Relaxed structures: TiWN2

Films of TiWN2 with (11-20) faces were cut to different thicknesses. Each has the bulk's composition, and bare surfaces. The in-plane lattice was held at the bulk's, and all atoms relaxed.

The (11-20) surface of TiWN2 (P-6m2), 4.3 Å film, relaxed in PBEsol (VASP):
12
Lattice="5.5719 0 0 0 4.9274 0 0 0 15.8427" pbc="T T F"
W 2.786 2.548 6.625
Ti 0 2.611 6.576
N 1.432 4.007 6.618
N 4.14 4.007 6.618
W 2.786 0.068 7.921
N 1.356 1.625 7.921
N 4.216 1.625 7.921
Ti 0 4.828 7.921
W 2.786 2.548 9.218
N 1.432 4.007 9.225
N 4.14 4.007 9.225
Ti 0 2.611 9.266

The (11-20) surface of TiWN2 (P-6m2), 5.7 Å film, relaxed in PBEsol (VASP):
16
Lattice="5.5719 0 0 0 4.9274 0 0 0 17.264" pbc="T T F"
Ti 0 2.595 6.563
W 2.786 2.567 6.633
N 1.412 3.997 6.623
N 4.16 3.997 6.623
W 2.786 0.021 7.889
N 1.394 1.639 7.906
N 4.178 1.639 7.906
Ti 0 4.897 7.871
Ti 0 2.434 9.393
W 2.786 2.484 9.375
N 1.394 4.103 9.358
N 4.178 4.103 9.358
W 2.786 0.103 10.631
N 1.412 1.533 10.641
N 4.16 1.533 10.641
Ti 0 0.131 10.701

The (11-20) surface of TiWN2 (P-6m2), 7.1 Å film, relaxed in PBEsol (VASP):
20
Lattice="5.5719 0 0 0 4.9274 0 0 0 18.6853" pbc="T T F"
Ti 0 2.601 6.555
W 2.786 2.553 6.613
N 1.42 3.99 6.624
N 4.152 3.99 6.624
W 2.786 0.032 7.893
N 1.407 1.637 7.919
N 4.165 1.637 7.919
Ti 0 4.883 7.864
Ti 0 2.481 9.343
W 2.786 2.455 9.343
N 1.415 4.128 9.343
N 4.157 4.128 9.343
W 2.786 0.032 10.792
N 1.407 1.637 10.767
N 4.165 1.637 10.767
Ti 0 4.883 10.821
Ti 0 2.601 12.13
W 2.786 2.553 12.072
N 1.42 3.99 12.061
N 4.152 3.99 12.061

The (11-20) surface of TiWN2 (P-6m2), 8.5 Å film, relaxed in PBEsol (VASP):
24
Lattice="5.5719 0 0 0 4.9274 0 0 0 20.1067" pbc="T T F"
W 2.786 2.548 6.622
Ti 0 2.6 6.55
N 1.416 3.989 6.618
N 4.156 3.989 6.618
W 2.786 0.032 7.872
N 1.408 1.639 7.928
N 4.164 1.639 7.928
Ti 0 4.89 7.853
Ti 0 2.466 9.346
N 1.421 4.118 9.342
N 4.151 4.118 9.342
W 2.786 2.464 9.357
W 2.786 0 10.75
Ti 0 0.002 10.761
N 1.421 1.654 10.765
N 4.151 1.654 10.765
W 2.786 2.496 12.234
N 1.408 4.103 12.178
N 4.164 4.103 12.178
Ti 0 2.427 12.253
W 2.786 0.084 13.485
N 1.416 1.525 13.489
N 4.156 1.525 13.489
Ti 0 0.136 13.556
